Computed properties of Zr4AsN2S (P-6m2)

The starting structure is a calculated one from the Open Quantum Materials Database.

Our DFT code relaxed the cell in r2SCAN, with our DFT code's soft PAW datasets, plane waves to 500 eV, Gaussian smearing of 0.1 eV. A copy was also relaxed with PBEsol (our DFT code) and the machine-learned potential MACE-MPA-0.

Computing times, on virtual CPUs of a shared Intel Xeon server
Method | k-points | One run
r2SCAN (our DFT code) | 13×13×3 | 1.9 min on 1 CPU
PBEsol (our DFT code) | 13×13×3 | 53 s on 1 CPU
revTPSS (VASP) | 13×13×3 | not given
mBEEF (VASP) | 13×13×3 | not given
HSE06 (our DFT code) | 11×11×3 | 90 s on 6 CPUs
HSEsol (our DFT code) | 11×11×3 | 84 s on 6 CPUs
MACE-MPA-0 | n/a | under 1 s on 1 CPU
One run is the wall time to compute the 8-atom cell from scratch, at fixed geometry with those k-points, plus any analysis of its bands, orbitals and charges, which differs between methods.

The formation energy's elemental references include the S8 molecule. The resistivity is only the part that phonons cause in a perfect, ordered crystal, by the Boltzmann equation with harmonic phonons and no thermal expansion. In tests, half of 74 compounds measured 1.1 to 2 times r2SCAN's value, or 1.2 to 2.1 times PBEsol's, in part from their defects. A quarter measured more, carbides often several times as much, and a few about a third less than was computed. The mean over directions is the inverse of the mean conductivity, and is near a polycrystal's value.

The crystal is hexagonal (P-6m2). Its primitive cell in fractional coordinates:
a, b, c = 3.427, 3.427, 12.113 Å; α, β, γ = 90°, 90°, 120°
N 0.6667 0.3333 0.2538
N 0.6667 0.3333 0.7462
S 0.3333 0.6667 0.5
As 0 0 0
Zr 0 0 0.3509
Zr 0 0 0.6491
Zr 0.3333 0.6667 0.1559
Zr 0.3333 0.6667 0.8441

At 0 K, r2SCAN finds no imaginary vibration in a supercell of 256 atoms.

Property | Method and value
Formation energy (eV/atom) | r2SCAN gives −1.689, PBEsol gives −1.669, MACE-MPA-0 gives −1.485
Volume per atom (Å³) | r2SCAN gives 15.40, PBEsol gives 14.95, MACE-MPA-0 gives 15.71
Resistivity from phonons at 300 K (mean over directions), in μΩ cm | r2SCAN gives 38.5, PBEsol gives 25.0
Bulk modulus (GPa) | PBEsol gives 186, MACE-MPA-0 gives 150

It has no band gap in r2SCAN, and the states at the Fermi level are mainly Zr d. It has none in HSE06 or HSEsol either.